Relaxed structures: CaF2

Biaxial strain was applied to CaF2 in the (001) plane. Positive strain is tensile. The atoms and the rest of the lattice relaxed, so that the only stress is the imposed one.

CaF2 (Fm-3m), -1% biaxial strain in the (001) plane, relaxed in WC (SIESTA):
{"group": "I4/mmm", "cell": {"a": 3.802, "c": 5.462}, "sites": [["Ca", "2a", 0, 0, 0], ["F", "4d", 0, 0.5, 0.25]]}

CaF2 (Fm-3m), +1% biaxial strain in the (001) plane, relaxed in PBEsol (VASP):
{"group": "I4/mmm", "cell": {"a": 3.876, "c": 5.396}, "sites": [["Ca", "2a", 0, 0, 0], ["F", "4d", 0, 0.5, 0.25]]}

CaF2 (Fm-3m), +1% biaxial strain in the (001) plane, relaxed in PBE (Quantum ESPRESSO):
{"group": "I4/mmm", "cell": {"a": 3.934, "c": 5.481}, "sites": [["Ca", "2a", 0, 0, 0], ["F", "4d", 0, 0.5, 0.25]]}

CaF2 (Fm-3m), +1% biaxial strain in the (001) plane, relaxed in WC (SIESTA):
{"group": "I4/mmm", "cell": {"a": 3.879, "c": 5.4}, "sites": [["Ca", "2a", 0, 0, 0], ["F", "4d", 0, 0.5, 0.25]]}

CaF2 (Fm-3m), +2% biaxial strain in the (001) plane, relaxed in PBEsol (VASP):
{"group": "I4/mmm", "cell": {"a": 3.914, "c": 5.367}, "sites": [["Ca", "2a", 0, 0, 0], ["F", "4d", 0, 0.5, 0.25]]}

CaF2 (Fm-3m), +2% biaxial strain in the (001) plane, relaxed in PBE (Quantum ESPRESSO):
{"group": "I4/mmm", "cell": {"a": 3.973, "c": 5.455}, "sites": [["Ca", "2a", 0, 0, 0], ["F", "4d", 0, 0.5, 0.25]]}

CaF2 (Fm-3m), +2% biaxial strain in the (001) plane, relaxed in r2SCAN (VASP):
{"group": "I4/mmm", "cell": {"a": 3.932, "c": 5.391}, "sites": [["Ca", "2a", 0, 0, 0], ["F", "4d", 0, 0.5, 0.25]]}

CaF2 (Fm-3m), +2% biaxial strain in the (001) plane, relaxed in WC (SIESTA):
{"group": "I4/mmm", "cell": {"a": 3.917, "c": 5.37}, "sites": [["Ca", "2a", 0, 0, 0], ["F", "4d", 0, 0.5, 0.25]]}

CaF2 (Fm-3m), +2% biaxial strain in the (001) plane, other dimensions held, relaxed in PBEsol (VASP):
{"group": "I4/mmm", "cell": {"a": 3.914, "c": 5.427}, "sites": [["Ca", "2a", 0, 0, 0], ["F", "4d", 0, 0.5, 0.25]]}

CaF2 (Fm-3m), +2% biaxial strain in the (001) plane, other dimensions held, relaxed in PBE (Quantum ESPRESSO):
{"group": "I4/mmm", "cell": {"a": 3.973, "c": 5.509}, "sites": [["Ca", "2a", 0, 0, 0], ["F", "4d", 0, 0.5, 0.25]]}

CaF2 (Fm-3m), +2% biaxial strain in the (001) plane, other dimensions held, relaxed in WC (SIESTA):
{"group": "I4/mmm", "cell": {"a": 3.917, "c": 5.431}, "sites": [["Ca", "2a", 0, 0, 0], ["F", "4d", 0, 0.5, 0.25]]}
